Relaxed structures: HfCo2BSi

In HfCo2BSi, a fraction x of the Si atoms was replaced by Ge. Every composition used one cell of 15 atoms with 3 of these sites, and the atoms and the lattice relaxed.

HfCo2BSi (I4mm), relaxed in r2SCAN:
{"group": "I4mm", "cell": {"a": 3.582, "c": 8.958}, "sites": [["B", "2a", 0, 0, 0.6153], ["Co", "4b", 0, 0.5, 0.2314], ["Hf", "2a", 0, 0, 0.0005], ["Si", "2a", 0, 0, 0.3769]]}

HfCo2BSi (started in I4mm), relaxed in PBEsol (doubtful: it relaxed to a cell whose proportions differ from the given one's by over 8%):
{"group": "Fmm2", "cell": {"a": 5.046, "b": 5.047, "c": 8.944}, "sites": [["B", "4a", 0, 0, 0.6153], ["Co", "8b", 0.25, 0.25, 0.231], ["Hf", "4a", 0, 0, 0.0004], ["Si", "4a", 0, 0, 0.378]]}

HfCo2BSi (I4mm), relaxed in r2SCAN+rVV10:
{"group": "I4mm", "cell": {"a": 3.575, "c": 8.937}, "sites": [["B", "2a", 0, 0, 0.3848], ["Co", "4b", 0, 0.5, 0.2685], ["Hf", "2a", 0, 0, 0.9996], ["Si", "2a", 0, 0, 0.6229]]}

HfCo2BSi (started in I4mm), relaxed in HISS:
{"group": "Fmm2", "cell": {"a": 5.071, "b": 5.071, "c": 8.782}, "sites": [["B", "4a", 0, 0, 0.3806], ["Co", "8b", 0.25, 0.25, 0.2684], ["Hf", "4a", 0, 0, 0.0001], ["Si", "4a", 0, 0, 0.6269]]}

HfCo2BSi (I4mm), relaxed in HSE06:
{"group": "I4mm", "cell": {"a": 3.59, "c": 8.873}, "sites": [["B", "2a", 0, 0, 0.3819], ["Co", "4b", 0, 0.5, 0.2686], ["Hf", "2a", 0, 0, 0.9996], ["Si", "2a", 0, 0, 0.6256]]}

Hf3Co6B3Si2Ge (Fmm2), relaxed in r2SCAN+rVV10:
{"group": "Fmm2", "cell": {"a": 5.068, "b": 15.208, "c": 9.017}, "sites": [["B", "4a", 0, 0, 0.7095], ["B", "8c", 0, 0.1673, 0.2197], ["Co", "8b", 0.25, 0.25, 0.1019], ["Co", "16e", 0.2493, 0.0845, 0.6048], ["Ge", "4a", 0, 0, 0.9513], ["Hf", "4a", 0, 0, 0.3312], ["Hf", "8c", 0, 0.1691, 0.8321], ["Si", "8c", 0, 0.1663, 0.4572]]}

Hf3Co6B3Si2Ge (Fmm2), relaxed in HISS:
{"group": "Fmm2", "cell": {"a": 5.087, "b": 15.265, "c": 8.853}, "sites": [["B", "4a", 0, 0, 0.9613], ["B", "8c", 0, 0.1672, 0.4514], ["Co", "8b", 0.25, 0.25, 0.0648], ["Co", "16e", 0.249, 0.0844, 0.0619], ["Ge", "4a", 0, 0, 0.7124], ["Hf", "4a", 0, 0, 0.3351], ["Hf", "8c", 0, 0.169, 0.8339], ["Si", "8c", 0, 0.1664, 0.2052]]}

Hf3Co6B3Si2Ge (Fmm2), relaxed in HSE06:
{"group": "Fmm2", "cell": {"a": 5.091, "b": 15.279, "c": 8.952}, "sites": [["B", "4a", 0, 0, 0.04], ["B", "8c", 0, 0.1673, 0.5501], ["Co", "8b", 0.25, 0.25, 0.4354], ["Co", "16e", 0.249, 0.0845, 0.9384], ["Ge", "4a", 0, 0, 0.2868], ["Hf", "4a", 0, 0, 0.6642], ["Hf", "8c", 0, 0.169, 0.1655], ["Si", "8c", 0, 0.1664, 0.7934]]}

Hf3Co6B3SiGe2 (Fmm2), relaxed in PBEsol (doubtful: it relaxed to a cell whose proportions differ from the given one's by over 8%):
{"group": "Fmm2", "cell": {"a": 5.068, "b": 15.209, "c": 9.115}, "sites": [["B", "4a", 0, 0, 0.0544], ["B", "8c", 0, 0.1657, 0.5448], ["Co", "8b", 0.25, 0.25, 0.442], ["Co", "16e", 0.2494, 0.0822, 0.4385], ["Ge", "8c", 0, 0.1673, 0.7849], ["Hf", "4a", 0, 0, 0.6645], ["Hf", "8c", 0, 0.1641, 0.1633], ["Si", "4a", 0, 0, 0.2903]]}

Hf3Co6B3SiGe2 (Fmm2), relaxed in r2SCAN+rVV10:
{"group": "Fmm2", "cell": {"a": 5.077, "b": 15.238, "c": 9.112}, "sites": [["B", "4a", 0, 0, 0.0543], ["B", "8c", 0, 0.1658, 0.5448], ["Co", "8b", 0.25, 0.25, 0.4418], ["Co", "16e", 0.2492, 0.0822, 0.4381], ["Ge", "8c", 0, 0.1673, 0.7858], ["Hf", "4a", 0, 0, 0.6644], ["Hf", "8c", 0, 0.164, 0.1631], ["Si", "4a", 0, 0, 0.2912]]}

Hf3Co6B3SiGe2 (Fmm2), relaxed in HSE06:
{"group": "Fmm2", "cell": {"a": 5.103, "b": 15.314, "c": 9.046}, "sites": [["B", "4a", 0, 0, 0.2822], ["B", "8c", 0, 0.1659, 0.7915], ["Co", "8b", 0.25, 0.25, 0.3913], ["Co", "16e", 0.2489, 0.0822, 0.895], ["Ge", "8c", 0, 0.1672, 0.5451], ["Hf", "4a", 0, 0, 0.6689], ["Hf", "8c", 0, 0.164, 0.1705], ["Si", "4a", 0, 0, 0.039]]}

HfCo2BGe (I4mm), relaxed in r2SCAN:
{"group": "I4mm", "cell": {"a": 3.603, "c": 9.263}, "sites": [["B", "2a", 0, 0, 0.3796], ["Co", "4b", 0, 0.5, 0.2751], ["Ge", "2a", 0, 0, 0.6205], ["Hf", "2a", 0, 0, 0.9941]]}

HfCo2BGe (I4mm), relaxed in PBEsol (doubtful: it relaxed to a cell whose proportions differ from the given one's by over 8%):
{"group": "I4mm", "cell": {"a": 3.588, "c": 9.226}, "sites": [["B", "2a", 0, 0, 0.3799], ["Co", "4b", 0, 0.5, 0.2751], ["Ge", "2a", 0, 0, 0.6193], ["Hf", "2a", 0, 0, 0.995]]}

HfCo2BGe (I4mm), relaxed in r2SCAN+rVV10:
{"group": "I4mm", "cell": {"a": 3.595, "c": 9.229}, "sites": [["B", "2a", 0, 0, 0.3798], ["Co", "4b", 0, 0.5, 0.2749], ["Ge", "2a", 0, 0, 0.6202], ["Hf", "2a", 0, 0, 0.9946]]}

HfCo2BGe (I4mm), relaxed in HISS:
{"group": "I4mm", "cell": {"a": 3.614, "c": 9.035}, "sites": [["B", "2a", 0, 0, 0.6247], ["Co", "4b", 0, 0.5, 0.225], ["Ge", "2a", 0, 0, 0.3764], ["Hf", "2a", 0, 0, 0.0044]]}

HfCo2BGe (I4mm), relaxed in HSE06:
{"group": "I4mm", "cell": {"a": 3.615, "c": 9.157}, "sites": [["B", "2a", 0, 0, 0.3767], ["Co", "4b", 0, 0.5, 0.2752], ["Ge", "2a", 0, 0, 0.6227], ["Hf", "2a", 0, 0, 0.9945]]}
